Crystal record: Pd4GeSi (P4/mmm)

This crystal was derived from Pt4GeSi (P4/mmm) by replacing Pt by Pd.

Structure relaxed by r2SCAN in our DFT code. Relaxed separately: the hybrid HSE06 (our DFT code).

Computing times, on virtual CPUs of a shared AMD EPYC server
Method | k-points | One run
r2SCAN (our DFT code) | 10×10×6 | 49 s on 1 CPU
r2SCAN (VASP) | 10×10×6 | not given
r2SCAN+SOC (our DFT code) | 10×10×6 | 97 s on 1 CPU
r2SCAN-L (VASP) | 10×10×6 | not given
HISS (our DFT code) | 8×8×5 | 48 s on 4 CPUs
HSE06 (our DFT code) | 8×8×5 | 48 s on 4 CPUs
PBEsol+DMFT (w2dynamics) | 12×12×8 | not given
One run is the wall time to compute the 6-atom cell from scratch, at fixed geometry with those k-points, plus any analysis of its bands, orbitals and charges, which differs between methods. DMFT's k-points and times are for primitive cells, which can have fewer atoms, and one run covers its bands and all the iterations of its loop.

The plasma energy is the unscreened one, from the bands' slopes on the Fermi surface, which was sampled on a fine grid of its own, and not on the k-mesh. It is not the plasmon's energy, which is shifted by transitions between bands. Among metals that have been measured, Drude fits to optical data mostly come within 10% of such values for simple and noble metals. They are up to about 40% lower for transition metals and their compounds, and lower still for strongly correlated ones. The mean over directions is a root mean square. The product ρλ of resistivity and mean free path follows from the Fermi surface alone, which was sampled on a fine grid of its own, and not on the k-mesh. It assumes one mean free path λ for all electrons, and gives neither ρ nor λ by itself. The smaller it is, the less resistivity a thin film's or wire's surfaces add. As a guide to real films it is rough: among metals that have been measured, fits to resistivity against thickness match it for some, and are larger for most, at times tenfold. The mean over directions is a harmonic one, and can be far from the value in any one direction: here the values in the basal plane and along c differ by a factor of up to 2.3. HSE06 tends to make a metal's bands too wide and its moments too large, so a GGA is often nearer to measurement.

The crystal is tetragonal (P4/mmm). Its primitive cell in fractional coordinates:
a, b, c = 3.959, 3.959, 6.083 Å; α, β, γ = 90°, 90°, 90°
Si 0.5 0.5 0.5
Ge 0 0 0
Pd 0 0.5 0.2604
Pd 0 0.5 0.7396
Pd 0.5 0 0.2604
Pd 0.5 0 0.7396

At 0 K, PBEsol in our DFT code finds no imaginary vibration in a supercell of 108 atoms.

Formation energy (eV/atom): r2SCAN gives −0.541, HSE06 gives −0.676
Volume per atom (Å³): r2SCAN gives 15.89, HSE06 gives 15.82
Drude plasma energy (mean over directions), in eV: r2SCAN gives 6.84
Resistivity times mean free path, ρλ (mean over directions), in 10⁻¹⁶ Ω m²: r2SCAN gives 10.97

It has no band gap in r2SCAN. It has none in HISS or HSE06 either. Dynamical mean-field theory (PBEsol+DMFT in w2dynamics; U = 5.1 eV and J = 0.7 eV on Pd d) describes the paramagnet at 600 K. Such results depend on U and J. The paramagnet is a Fermi liquid. It has a mass enhancement of 1.0 and no large unscreened d moment.